Crystal record: Sr2GdAs2P4 (P21/c)

The starting structure is that of SrP2 (P21/c), with the Sr on one of its sites replaced by Gd, and the P on one of its sites replaced by As.

Method
VASP relaxed the atoms and the lattice in PBE+U, with PBE PAW potentials (P, As, Sr_sv, Gd), a 520 eV cutoff, Gaussian smearing of 0.1 eV, U = 6 eV on Gd f and 6×2×5 k-points along the computed cell's own vectors. The spins are collinear and spin–orbit coupling is left out, so no moment has an orbital part. An atom's moment is the part within a sphere round it, so the atoms' moments needn't add up to the cell's. In a test, a search of spin orders like the one below ended with antiparallel spins for three in four known antiferromagnets, and with parallel ones for seven in eight ferromagnets.

Computing times, on virtual CPUs of a shared Intel Xeon server
Method | k-points | Work | Runs | Total CPU time
PBE+U (VASP) | 6×2×5 | 1 cell of 18 atoms, relaxed | 7 | 19 h
A total includes any relaxation, mostly from another method's geometry, and further runs for band edges, spin states, other properties or references, whose cells and meshes can differ.

The PBE+U formation energy is against the pure elements, each relaxed by the same method, and has no fitted corrections. In a test on known compounds, such values lay typically 0.05 eV per atom from measured enthalpies, and over 0.18 in one case of ten. It doesn't show whether the crystal is stable against other compounds.

Structure
The crystal is monoclinic (P21/c). Its 18-atom cell in fractional coordinates:
a, b, c = 6.198, 11.871, 7.613 Å; α, β, γ = 90°, 128.33°, 90°
P 0.0484 0.4116 0.7133
P 0.9516 0.9116 0.7867
P 0.9516 0.5884 0.2867
P 0.0484 0.0884 0.2133
P 0.3321 0.3328 0.6688
P 0.6679 0.8328 0.8312
P 0.6679 0.6672 0.3312
P 0.3321 0.1672 0.1688
As 0.1899 0.1379 0.5788
As 0.8101 0.6379 0.9212
As 0.8101 0.8621 0.4212
As 0.1899 0.3621 0.0788
Sr 0.7728 0.1706 0.6935
Sr 0.2272 0.6706 0.8065
Sr 0.2272 0.8294 0.3065
Sr 0.7728 0.3294 0.1935
Gd 0.5 0.5 0.5
Gd 0.5 0 0

Spin moments in μB, in the same order of atoms:
PBE+U: 0.00 0.00 0.00 0.00 0.00 0.00 0.00 0.00 0.00 0.00 0.00 0.00 0.01 0.01 0.01 0.01 6.98 6.98

Results
Property | Method and value
Net spin moment of the 18-atom cell | PBE+U gives 15.16 μB
Formation energy | PBE+U gives −0.738 eV/atom
Volume | PBE+U gives 24.41 Å³ per atom

In PBE+U the state given has parallel spins, and no gap or one of under 0.1 eV. Its spins started with sizes of 7 μB on Gd. The crystal was first relaxed from a start with parallel spins, and one other pattern of signs was then tried at that geometry. The first state is the one given. The other had antiparallel spins that cancel, and lay 10 meV per atom of Gd above it. So small a difference leaves the true order open. The relaxation kept the symmetry of the atoms and their starting spins. Any distortions of under 0.02 Å were then averaged out.